Computed properties of PbSr3S4 (P4/mmm)

This crystal was modelled from BaSr3S4 (P4/mmm) by replacing Ba by Pb.

The geometry is from HSE06 (our DFT code, 420 eV cutoff) under symmetry constraints. Values from r2SCAN (our DFT code) and the machine-learned potential SevenNet-l3i5 follow a separate relaxation.

Computing times, on virtual CPUs of a shared AMD EPYC server
Method | k-points | One run
HSE06 (our DFT code) | 6×6×2 | 53 s on 2 CPUs
r2SCAN (our DFT code) | 6×6×2 | 29 s on 1 CPU
rSCAN (VASP) | 6×6×2 | not given
DD-r2SCANH (our DFT code) | 4×4×1 | 42 s on 1 CPU
SevenNet-l3i5 | n/a | under 1 s on 1 CPU
One run is the wall time to compute the 8-atom cell from scratch, at fixed geometry with those k-points, plus any analysis of its bands, orbitals and charges, which differs between methods. One run of DD-r2SCANH (our DFT code) leaves out the run for its permittivity.

Spin-orbit coupling is left out of the properties listed below, though the crystal holds Pb. The formation energy's elemental references include the S8 molecule.

The crystal is tetragonal (P4/mmm). Its primitive cell in POSCAR format:
PbSr3S4
1.0
4.2544 0 0
0 4.2544 0
0 0 12.0531
S Sr Pb
4 3 1
Direct
0.5 0.5 0
0.5 0.5 0.5
0 0 0.2497
0 0 0.7503
0 0 0.5
0.5 0.5 0.2478
0.5 0.5 0.7522
0 0 0

Sr has 6 S at 2.99 to 3.04 Å; Pb has 6 S at 3.01 Å.

Property | Method and value
Band gap (eV) | HSE06 gives 1.96, r2SCAN gives 1.73
Formation energy (eV/atom) | HSE06 gives −1.897, r2SCAN gives −2.042, SevenNet-l3i5 gives −1.754
Volume per atom (Å³) | HSE06 gives 27.27, r2SCAN gives 27.37, SevenNet-l3i5 gives 27.74
Bulk modulus (GPa) | SevenNet-l3i5 gives 50
Harmonic-mean electron mass (m_e) | r2SCAN gives 0.234
Harmonic-mean hole mass (m_e) | r2SCAN gives 0.26

In HSE06 the gap is nearly direct. LDA in our DFT code disagrees on the band gap, giving 1.20 eV.

At 0 K, HSE06 finds a vibration that is very soft or unstable, though PBEsol in the program GPAW finds no imaginary vibration at the zone centre.